Relaxed structures: Ca2OsH6

Films of Ca2OsH6 with (111) faces were cut to different thicknesses. Each has the bulk's composition, and bare surfaces. Indices refer to the conventional cell of the ordered crystal (Fm-3m). The in-plane lattice was held at the bulk's, and all atoms relaxed.

Ca2OsH6 (Fm-3m), relaxed in PBE (CP2K):
{"group": "Fm-3m", "cell": {"a": 7.256}, "sites": [["Ca", "8c", 0.25, 0.25, 0.25], ["H", "24e", 0, 0, 0.2377], ["Os", "4a", 0, 0, 0]]}

The (111) surface of Ca2OsH6 (Fm-3m), 4.1 Å film, relaxed in PBEsol (GPAW):
9
Lattice="5.0538 0 0 -2.5269 4.3767 0 0 0 15.0632" pbc="T T F"
H 2.527 0.076 6.505
H 1.329 2.15 6.505
H 3.724 2.15 6.505
Ca 0 0 6.639
Os 2.527 1.459 7.532
Ca 0 2.918 8.425
H 1.329 0.768 8.559
H 3.724 0.768 8.559
H 2.527 2.842 8.559

The (111) surface of Ca2OsH6 (Fm-3m), 4.1 Å film, relaxed in PBE (CP2K):
9
Lattice="5.1307 0 0 -2.5654 4.4433 0 0 0 15.0632" pbc="T T F"
H 2.565 0.098 6.485
H 1.368 2.172 6.485
H 3.763 2.172 6.485
Ca 0 0 6.631
Os 2.565 1.481 7.532
Ca 0 2.962 8.432
H 1.368 0.79 8.578
H 3.763 0.79 8.578
H 2.565 2.864 8.578

The (111) surface of Ca2OsH6 (Fm-3m), 8.3 Å film, relaxed in PBEsol (GPAW):
18
Lattice="5.0538 0 0 -2.5269 4.3767 0 0 0 19.1896" pbc="T T F"
H 2.527 0.074 6.507
H 1.327 2.151 6.507
H 3.726 2.151 6.507
Ca 0 0 6.619
Os 2.527 1.459 7.523
H 1.314 0.758 8.519
H 3.74 0.758 8.519
H 2.527 2.86 8.519
Ca 0 2.918 8.555
Ca 2.527 1.459 10.635
H 0 1.517 10.67
H -1.213 3.618 10.67
H 1.213 3.618 10.67
Os 0 2.918 11.666
Ca 0 0 12.571
H -1.2 2.225 12.683
H 1.2 2.225 12.683
H 0 4.303 12.683

The (111) surface of Ca2OsH6 (Fm-3m), 8.3 Å film, relaxed in PBE (CP2K):
18
Lattice="5.1307 0 0 -2.5654 4.4433 0 0 0 19.1896" pbc="T T F"
H 2.565 0.095 6.464
H 1.365 2.174 6.464
H 3.766 2.174 6.464
Ca 0 0 6.589
Os 2.565 1.481 7.497
H 1.345 0.777 8.499
H 3.786 0.777 8.499
H 2.565 2.89 8.499
Ca 0 2.962 8.545
Ca 2.565 1.481 10.644
H 0 1.553 10.69
H -1.22 3.667 10.69
H 1.22 3.667 10.69
Os 0 2.962 11.693
Ca 0 0 12.6
H -1.2 2.269 12.726
H 1.2 2.269 12.726
H 0 4.348 12.726

The (111) surface of Ca2OsH6 (Fm-3m), 12.4 Å film, relaxed in PBEsol (GPAW):
27
Lattice="5.0538 0 0 -2.5269 4.3767 0 0 0 23.316" pbc="T T F"
H 2.527 0.074 6.499
H 1.327 2.152 6.499
H 3.727 2.152 6.499
Ca 0 0 6.611
Os 2.527 1.459 7.515
H 1.313 0.758 8.511
H 3.74 0.758 8.511
Ca 0 2.918 8.549
H 2.527 2.86 8.511
Ca 2.527 1.459 10.622
H 0 1.518 10.666
H -1.212 3.618 10.666
H 1.212 3.618 10.666
Os 0 2.918 11.658
H -1.212 2.218 12.65
H 1.212 2.218 12.65
H 0 4.317 12.65
Ca 0 0 12.694
H 1.214 0.701 14.805
H 3.84 0.701 14.805
Ca 0 2.918 14.767
H 2.527 2.975 14.805
Os 0 0 15.801
Ca 2.527 1.459 16.705
H 0 1.385 16.817
H -1.327 3.684 16.817
H 1.327 3.684 16.817

The (111) surface of Ca2OsH6 (Fm-3m), 12.4 Å film, relaxed in PBE (CP2K):
27
Lattice="5.1307 0 0 -2.5654 4.4433 0 0 0 23.316" pbc="T T F"
H 2.565 0.095 6.433
H 1.365 2.174 6.433
H 3.766 2.174 6.433
Ca 0 0 6.558
Os 2.565 1.481 7.465
H 1.345 0.777 8.468
H 3.786 0.777 8.468
H 2.565 2.89 8.468
Ca 0 2.962 8.515
Ca 2.565 1.481 10.611
H 0 1.554 10.662
H -1.219 3.666 10.662
H 1.219 3.666 10.662
Os 0 2.962 11.658
Ca 0 0 12.705
H -1.219 2.258 12.654
H 1.219 2.258 12.654
H 0 4.37 12.654
H 1.22 0.705 14.848
H 3.91 0.705 14.848
Ca 0 2.962 14.801
H 2.565 3.034 14.848
Os 0 0 15.851
Ca 2.565 1.481 16.758
H 0 1.386 16.883
H -1.365 3.75 16.883
H 1.365 3.75 16.883

The (111) surface of Ca2OsH6 (Fm-3m), 16.5 Å film, relaxed in PBEsol (GPAW):
36
Lattice="5.0538 0 0 -2.5269 4.3767 0 0 0 27.4424" pbc="T T F"
H 2.527 0.073 6.491
H 1.327 2.152 6.491
H 3.727 2.152 6.491
Ca 0 0 6.603
Os 2.527 1.459 7.507
H 1.313 0.758 8.503
H 3.74 0.758 8.503
Ca 0 2.918 8.541
H 2.527 2.86 8.503
Ca 2.527 1.459 10.615
H 0 1.518 10.658
H -1.212 3.618 10.658
H 1.212 3.618 10.658
Os 0 2.918 11.65
H -1.212 2.218 12.642
H 1.212 2.218 12.642
H 0 4.318 12.642
Ca 0 0 12.687
H 1.212 0.7 14.801
H 3.842 0.7 14.801
Ca 0 2.918 14.755
H 2.527 2.977 14.801
Os 0 0 15.792
H 0 1.4 16.784
Ca 2.527 1.459 16.828
H -1.315 3.677 16.784
H 1.315 3.677 16.784
Ca 0 0 18.902
H 2.527 0.058 18.939
H 1.313 2.16 18.939
H 3.74 2.16 18.939
Os 2.527 1.459 19.935
Ca 0 2.918 20.839
H 1.327 0.766 20.951
H 3.727 0.766 20.951
H 2.527 2.844 20.951

The (111) surface of Ca2OsH6 (Fm-3m), 16.5 Å film, relaxed in PBE (CP2K):
36
Lattice="5.1307 0 0 -2.5654 4.4433 0 0 0 27.4424" pbc="T T F"
H 2.565 0.095 6.401
H 1.365 2.174 6.401
H 3.766 2.174 6.401
Ca 0 0 6.526
Os 2.565 1.481 7.434
H 1.345 0.777 8.436
H 3.786 0.777 8.436
H 2.565 2.89 8.436
Ca 0 2.962 8.483
Ca 2.565 1.481 10.58
H 0 1.554 10.631
H -1.22 3.666 10.631
H 1.22 3.666 10.631
Os 0 2.962 11.626
H -1.219 2.258 12.622
H 1.219 2.258 12.622
H 0 4.37 12.622
Ca 0 0 12.674
H 1.219 0.704 14.82
H 3.911 0.704 14.82
Ca 0 2.962 14.768
H 2.565 3.035 14.82
Os 0 0 15.816
H 0 1.408 16.812
H -1.346 3.739 16.812
H 1.346 3.739 16.812
Ca 2.565 1.481 16.863
Ca 0 0 18.96
H 2.565 0.072 19.006
H 1.345 2.186 19.006
H 3.786 2.186 19.006
Os 2.565 1.481 20.009
Ca 0 2.962 20.916
H 1.365 0.788 21.041
H 3.766 0.788 21.041
H 2.565 2.868 21.041
